Relaxed structures: GeSi9

A uniaxial stress strained GeSi9 along [0001]. Positive strain is tensile. Indices refer to the conventional cell of the ordered crystal (R3m). On the cubic axes of the simpler crystal in which Si and Ge aren't told apart, [0001] is of the type <111>. The atoms and the rest of the lattice relaxed, so that the only stress is the imposed one.

GeSi9 (R3m), -1.6% uniaxial strain along [0001], relaxed in PBEsol (VASP):
{"group": "R3m", "cell": {"a": 3.871, "c": 46.469}, "sites": [["Ge", "3a", 0, 0, 0.5502], ["Si", "3a", 0, 0, 0.0994], ["Si", "3a", 0, 0, 0.1497], ["Si", "3a", 0, 0, 0.3001], ["Si", "3a", 0, 0, 0.3504], ["Si", "3a", 0, 0, 0.499], ["Si", "3a", 0, 0, 0.6998], ["Si", "3a", 0, 0, 0.75], ["Si", "3a", 0, 0, 0.9006], ["Si", "3a", 0, 0, 0.9507]]}

GeSi9 (R3m), -0.8% uniaxial strain along [0001], relaxed in PBEsol (VASP):
{"group": "R3m", "cell": {"a": 3.865, "c": 46.847}, "sites": [["Ge", "3a", 0, 0, 0.5501], ["Si", "3a", 0, 0, 0.0995], ["Si", "3a", 0, 0, 0.1496], ["Si", "3a", 0, 0, 0.3002], ["Si", "3a", 0, 0, 0.3503], ["Si", "3a", 0, 0, 0.4991], ["Si", "3a", 0, 0, 0.6999], ["Si", "3a", 0, 0, 0.7499], ["Si", "3a", 0, 0, 0.9007], ["Si", "3a", 0, 0, 0.9506]]}

GeSi9 (R3m), +0.8% uniaxial strain along [0001], relaxed in PBEsol (VASP):
{"group": "R3m", "cell": {"a": 3.854, "c": 47.603}, "sites": [["Ge", "3a", 0, 0, 0.4501], ["Si", "3a", 0, 0, 0.0495], ["Si", "3a", 0, 0, 0.0991], ["Si", "3a", 0, 0, 0.2503], ["Si", "3a", 0, 0, 0.2999], ["Si", "3a", 0, 0, 0.5007], ["Si", "3a", 0, 0, 0.6499], ["Si", "3a", 0, 0, 0.6996], ["Si", "3a", 0, 0, 0.8506], ["Si", "3a", 0, 0, 0.9003]]}

GeSi9 (R3m), +1.6% uniaxial strain along [0001], relaxed in PBEsol (VASP):
{"group": "R3m", "cell": {"a": 3.848, "c": 47.981}, "sites": [["Ge", "3a", 0, 0, 0.5499], ["Si", "3a", 0, 0, 0.0998], ["Si", "3a", 0, 0, 0.1493], ["Si", "3a", 0, 0, 0.3005], ["Si", "3a", 0, 0, 0.35], ["Si", "3a", 0, 0, 0.4994], ["Si", "3a", 0, 0, 0.7001], ["Si", "3a", 0, 0, 0.7497], ["Si", "3a", 0, 0, 0.901], ["Si", "3a", 0, 0, 0.9504]]}

GeSi9 (R3m), +1.6% uniaxial strain along [0001], other dimensions held, relaxed in PBEsol (VASP):
{"group": "R3m", "cell": {"a": 3.861, "c": 47.981}, "sites": [["Ge", "3a", 0, 0, 0.4501], ["Si", "3a", 0, 0, 0.0496], ["Si", "3a", 0, 0, 0.099], ["Si", "3a", 0, 0, 0.2503], ["Si", "3a", 0, 0, 0.2999], ["Si", "3a", 0, 0, 0.5007], ["Si", "3a", 0, 0, 0.65], ["Si", "3a", 0, 0, 0.6995], ["Si", "3a", 0, 0, 0.8506], ["Si", "3a", 0, 0, 0.9003]]}
